Relaxed structures: Hf3Si3N8

In Hf3Si3N8, one N atom in 16 (next to 2 Si) was replaced by C or Ge. All runs used one cell of 28 atoms, in which the atoms and the lattice relaxed.

Hf3Si3N8 (R3), relaxed in PBE (Quantum ESPRESSO):
{"group": "R3", "cell": {"a": 9.267, "c": 6.713}, "sites": [["Hf", "9b", 0.0935, 0.5366, 0.2293], ["N", "3a", 0, 0, 0.0784], ["N", "3a", 0, 0, 0.5036], ["N", "9b", 0.0272, 0.5818, 0.5306], ["N", "9b", 0.1246, 0.334, 0.2729], ["Si", "9b", 0.0543, 0.8368, 0.1065]]}

C substituting for N (next to 2 Si) in Hf3Si3N8 (R3), 1 in 16, spin-polarized, relaxed in PBE (Quantum ESPRESSO):
28
Lattice="-0.0522 -5.5688 -4.3262 4.349 -2.7693 4.3592 -4.6164 -2.9819 4.5046" pbc="T T T"
N -0.101 -5.572 -3.797
N 0.146 -5.712 -0.868
Hf -0.084 -3.727 -0.722
Hf -1.551 -6.65 -0.454
Hf 2.027 -6.251 -0.539
Si 1.091 -1.415 0.675
Si 2.509 -8.742 0.767
N 1.418 -7.431 1.245
N 0.326 -2.99 1.272
N -2.529 -6.632 1.451
Hf 2.98 -3.816 1.635
N 3.669 -5.77 1.718
Hf -2.478 -3.542 1.761
N -0.193 -5.572 2.753
Si 0.951 -7.013 2.928
Si 0.315 -3.803 2.863
Si -1.903 -6.083 2.991
C 0.065 -8.637 3.538
N -3.067 -4.831 3.507
N 1.931 -3.664 3.529
N -0.86 -3.053 3.855
N 2.253 -6.857 4.088
N -2.229 -7.236 4.194
Si 0.171 -9.548 5.193
N 0.018 -5.813 5.738
Hf -0.239 -3.81 5.79
N 2.128 -4.283 6.316
N -2.22 -4.244 6.279

Ge substituting for N (next to 2 Si) in Hf3Si3N8 (R3), 1 in 16, spin-polarized, relaxed in PBE (Quantum ESPRESSO):
28
Lattice="-0.1299 -5.5974 -4.4023 4.4203 -2.8084 4.546 -4.6596 -3.097 4.611" pbc="T T T"
N -0.174 -5.71 -3.752
N 0.01 -5.773 -0.832
Hf 1.879 -6.395 -0.612
Hf -0.129 -3.785 -0.606
Hf -1.713 -6.718 -0.439
Si 1.085 -1.498 0.68
Si 2.459 -8.787 0.892
Si -4.201 -7.104 1.123
N 1.587 -7.32 1.334
N 0.344 -3.039 1.334
N -2.48 -6.819 1.578
Hf 3.014 -4.006 1.745
Hf -2.538 -3.576 1.834
N 3.866 -5.836 2.063
N -0.171 -5.529 2.925
Si 0.321 -3.748 2.932
Si 1.069 -6.872 2.983
Si -1.905 -6.235 3.146
N -3.042 -4.986 3.649
Ge -0.067 -8.8 3.665
N 1.931 -3.523 3.653
N -0.928 -3.062 3.878
N -2.209 -7.474 4.341
N 2.252 -6.804 4.311
Hf -0.414 -4.115 5.701
N -0.021 -6.078 5.986
N -2.281 -4.418 6.377
N 2.079 -4.337 6.467
